Relaxed structures: KCd2InSe4

In KCd2InSe4, a fraction x of the Se atoms was replaced by Te. Every composition used one cell of 8 atoms with 4 of these sites, and the atoms and the lattice relaxed.

KCd2InSe4 (I-42m), relaxed in MS1 (VASP) (doubtful: it relaxed to a cell whose proportions differ from the given one's by over 8%):
{"group": "I-42m", "cell": {"a": 6.774, "c": 11.173}, "sites": [["Cd", "4d", 0, 0.5, 0.25], ["In", "2b", 0, 0, 0.5], ["K", "2a", 0, 0, 0], ["Se", "8i", 0.216, 0.216, 0.3599]]}

KCd2InSe4 (I-42m), relaxed in r2SCANh (our DFT code):
{"group": "I-42m", "cell": {"a": 6.864, "c": 10.439}, "sites": [["Cd", "4d", 0, 0.5, 0.25], ["In", "2b", 0, 0, 0.5], ["K", "2a", 0, 0, 0], ["Se", "8i", 0.2164, 0.2164, 0.3581]]}

KCd2InTeSe3 (Cm), relaxed in PBEsol (our DFT code):
{"group": "Cm", "cell": {"a": 8.838, "b": 9.615, "c": 7.086, "beta": 123.6}, "sites": [["Cd", "4b", 0.0179, 0.2535, 0.4947], ["In", "2a", 0.496, 0, 0.9918], ["K", "2a", 0.4679, 0.5, 0.0985], ["Se", "2a", 0.0717, 0.5, 0.6859], ["Se", "4b", 0.1544, 0.2824, 0.2432], ["Te", "2a", 0.1198, 0, 0.7478]]}

KCd2InTeSe3 (Cm), relaxed in r2SCAN+D3(BJ)-ATM (our DFT code):
{"group": "Cm", "cell": {"a": 8.877, "b": 9.769, "c": 7.058, "beta": 124.27}, "sites": [["Cd", "4b", 0.017, 0.2547, 0.4952], ["In", "2a", 0.4964, 0, 0.9911], ["K", "2a", 0.4755, 0.5, 0.1071], ["Se", "2a", 0.0719, 0.5, 0.6854], ["Se", "4b", 0.1513, 0.2838, 0.2402], ["Te", "2a", 0.1196, 0, 0.7457]]}

KCd2InTeSe3 (Cm), relaxed in HSE06 (our DFT code):
{"group": "Cm", "cell": {"a": 9.294, "b": 9.81, "c": 7.282, "beta": 126.99}, "sites": [["Cd", "4b", 0.0012, 0.2577, 0.4897], ["In", "2a", 0.0044, 0.5, 0.9953], ["K", "2a", 0.4974, 0.5, 0.0705], ["Se", "2a", 0.0772, 0.5, 0.7029], ["Se", "4b", 0.1435, 0.288, 0.2608], ["Te", "2a", 0.1315, 0, 0.7302]]}

KCd2InTe2Se2 (Fmm2), relaxed in PBEsol (our DFT code):
{"group": "Fmm2", "cell": {"a": 9.063, "b": 10.219, "c": 11.417}, "sites": [["Cd", "8b", 0.25, 0.25, 0.2395], ["In", "4a", 0, 0, 0.4943], ["K", "4a", 0, 0, 0.0767], ["Se", "8c", 0, 0.2105, 0.6207], ["Te", "8d", 0.2491, 0, 0.3543]]}

KCd2InTe2Se2 (Fmm2), relaxed in MS1 (VASP):
{"group": "Fmm2", "cell": {"a": 9.327, "b": 10.222, "c": 11.707}, "sites": [["Cd", "8b", 0.25, 0.25, 0.2397], ["In", "4a", 0, 0, 0.4975], ["K", "4a", 0, 0, 0.0616], ["Se", "8c", 0, 0.2077, 0.6266], ["Te", "8d", 0.2385, 0, 0.3542]]}

KCd2InTe2Se2 (Fmm2), relaxed in r2SCAN+D3(BJ)-ATM (our DFT code):
{"group": "Fmm2", "cell": {"a": 9.153, "b": 10.364, "c": 11.179}, "sites": [["Cd", "8b", 0.25, 0.25, 0.2393], ["In", "4a", 0, 0, 0.4956], ["K", "4a", 0, 0, 0.0812], ["Se", "8c", 0, 0.2118, 0.6178], ["Te", "8d", 0.2483, 0, 0.3545]]}

KCd2InTe2Se2 (Fmm2), relaxed in HSE06 (our DFT code):
{"group": "Fmm2", "cell": {"a": 9.283, "b": 10.163, "c": 11.732}, "sites": [["Cd", "8b", 0.25, 0.25, 0.2395], ["In", "4a", 0, 0, 0.4979], ["K", "4a", 0, 0, 0.0595], ["Se", "8c", 0, 0.2086, 0.626], ["Te", "8d", 0.2392, 0, 0.3558]]}

KCd2InTe2Se2 (Fmm2), relaxed in r2SCANh (our DFT code):
{"group": "Fmm2", "cell": {"a": 9.225, "b": 10.287, "c": 11.41}, "sites": [["Cd", "8b", 0.25, 0.25, 0.239], ["In", "4a", 0, 0, 0.4966], ["K", "4a", 0, 0, 0.0721], ["Se", "8c", 0, 0.2097, 0.622], ["Te", "8d", 0.2433, 0, 0.3546]]}

KCd2InTe3Se (Cm), relaxed in PBEsol (our DFT code):
{"group": "Cm", "cell": {"a": 9.315, "b": 9.432, "c": 7.291, "beta": 122.36}, "sites": [["Cd", "4b", 0.4556, 0.2568, 0.4821], ["In", "2a", 0.006, 0.5, 0.0068], ["K", "2a", 0.0953, 0, 0.9686], ["Se", "2a", 0.475, 0, 0.3433], ["Te", "2a", 0.361, 0.5, 0.2145], ["Te", "4b", 0.3257, 0.2345, 0.7513]]}

KCd2InTe3Se (Cm), relaxed in r2SCAN+D3(BJ)-ATM (our DFT code):
{"group": "Cm", "cell": {"a": 9.285, "b": 9.618, "c": 7.303, "beta": 122.19}, "sites": [["Cd", "4b", 0.0409, 0.2463, 0.5162], ["In", "2a", 0.4894, 0, 0.9862], ["K", "2a", 0.4153, 0.5, 0.0528], ["Se", "2a", 0.0397, 0.5, 0.6663], ["Te", "2a", 0.134, 0, 0.7746], ["Te", "4b", 0.1699, 0.2708, 0.2438]]}

KCd2InTe4 (I-42m), relaxed in PBEsol (our DFT code):
{"group": "I-42m", "cell": {"a": 7.062, "c": 12.232}, "sites": [["Cd", "4d", 0, 0.5, 0.25], ["In", "2b", 0, 0, 0.5], ["K", "2a", 0, 0, 0], ["Te", "8i", 0.2207, 0.2207, 0.3608]]}

KCd2InTe4 (I-42m), relaxed in MS1 (VASP):
{"group": "I-42m", "cell": {"a": 7.142, "c": 12.413}, "sites": [["Cd", "4d", 0, 0.5, 0.25], ["In", "2b", 0, 0, 0.5], ["K", "2a", 0, 0, 0], ["Te", "8i", 0.2179, 0.2179, 0.3602]]}

KCd2InTe4 (I-42m), relaxed in r2SCAN+D3(BJ)-ATM (our DFT code):
{"group": "I-42m", "cell": {"a": 7.236, "c": 11.661}, "sites": [["Cd", "4d", 0, 0.5, 0.25], ["In", "2b", 0, 0, 0.5], ["K", "2a", 0, 0, 0], ["Te", "8i", 0.2199, 0.2199, 0.3604]]}

KCd2InTe4 (I-42m), relaxed in HSE06 (our DFT code):
{"group": "I-42m", "cell": {"a": 7.11, "c": 12.44}, "sites": [["Cd", "4d", 0, 0.5, 0.25], ["In", "2b", 0, 0, 0.5], ["K", "2a", 0, 0, 0], ["Te", "8i", 0.2192, 0.2192, 0.362]]}

KCd2InTe4 (I-42m), relaxed in r2SCANh (our DFT code):
{"group": "I-42m", "cell": {"a": 7.162, "c": 12.112}, "sites": [["Cd", "4d", 0, 0.5, 0.25], ["In", "2b", 0, 0, 0.5], ["K", "2a", 0, 0, 0], ["Te", "8i", 0.2192, 0.2192, 0.3613]]}
